Relaxed structures: Cd

Hydrostatic pressure was applied to Cd. The atoms and the lattice relaxed at each pressure.

Cd (P63/mmc), relaxed in PBE+D4 (our DFT code):
{"group": "P6_3/mmc", "cell": {"a": 3.041, "c": 5.323}, "sites": [["Cd", "2c", "1/3", "2/3", 0.25]]}

Cd (P63/mmc), relaxed in LDA (CP2K):
{"group": "P6_3/mmc", "cell": {"a": 2.988, "c": 5.252}, "sites": [["Cd", "2c", "1/3", "2/3", 0.25]]}

Cd (P63/mmc), at 1 GPa, relaxed in PBEsol (VASP):
{"group": "P6_3/mmc", "cell": {"a": 2.998, "c": 5.255}, "sites": [["Cd", "2c", "1/3", "2/3", 0.25]]}

Cd (P63/mmc), at 1 GPa, relaxed in PBE+D4 (our DFT code):
{"group": "P6_3/mmc", "cell": {"a": 3.026, "c": 5.287}, "sites": [["Cd", "2c", "1/3", "2/3", 0.25]]}

Cd (P63/mmc), at 1 GPa, relaxed in r2SCAN (our DFT code):
{"group": "P6_3/mmc", "cell": {"a": 2.972, "c": 5.608}, "sites": [["Cd", "2c", "1/3", "2/3", 0.25]]}

Cd (P63/mmc), at 1 GPa, relaxed in LDA (CP2K):
{"group": "P6_3/mmc", "cell": {"a": 2.976, "c": 5.223}, "sites": [["Cd", "2c", "1/3", "2/3", 0.25]]}

Cd (P63/mmc), at 2 GPa, relaxed in PBEsol (VASP):
{"group": "P6_3/mmc", "cell": {"a": 2.985, "c": 5.226}, "sites": [["Cd", "2c", "1/3", "2/3", 0.25]]}

Cd (P63/mmc), at 2 GPa, relaxed in PBE+D4 (our DFT code):
{"group": "P6_3/mmc", "cell": {"a": 3.011, "c": 5.255}, "sites": [["Cd", "2c", "1/3", "2/3", 0.25]]}

Cd (P63/mmc), at 2 GPa, relaxed in r2SCAN (our DFT code):
{"group": "P6_3/mmc", "cell": {"a": 2.983, "c": 5.426}, "sites": [["Cd", "2c", "1/3", "2/3", 0.25]]}

Cd (P63/mmc), at 3 GPa, relaxed in PBEsol (VASP):
{"group": "P6_3/mmc", "cell": {"a": 2.973, "c": 5.198}, "sites": [["Cd", "2c", "1/3", "2/3", 0.25]]}

Cd (P63/mmc), at 3 GPa, relaxed in PBE+D4 (our DFT code):
{"group": "P6_3/mmc", "cell": {"a": 2.998, "c": 5.226}, "sites": [["Cd", "2c", "1/3", "2/3", 0.25]]}

Cd (P63/mmc), at 3 GPa, relaxed in r2SCAN (our DFT code):
{"group": "P6_3/mmc", "cell": {"a": 2.995, "c": 5.281}, "sites": [["Cd", "2c", "1/3", "2/3", 0.25]]}

Cd (P63/mmc), at 3 GPa, relaxed in LDA (CP2K):
{"group": "P6_3/mmc", "cell": {"a": 2.954, "c": 5.172}, "sites": [["Cd", "2c", "1/3", "2/3", 0.25]]}

Cd (P63/mmc), at 4 GPa, relaxed in PBEsol (VASP):
{"group": "P6_3/mmc", "cell": {"a": 2.962, "c": 5.173}, "sites": [["Cd", "2c", "1/3", "2/3", 0.25]]}

Cd (P63/mmc), at 4 GPa, relaxed in PBE+D4 (our DFT code):
{"group": "P6_3/mmc", "cell": {"a": 2.985, "c": 5.199}, "sites": [["Cd", "2c", "1/3", "2/3", 0.25]]}

Cd (P63/mmc), at 4 GPa, relaxed in r2SCAN (our DFT code):
{"group": "P6_3/mmc", "cell": {"a": 2.983, "c": 5.251}, "sites": [["Cd", "2c", "1/3", "2/3", 0.25]]}
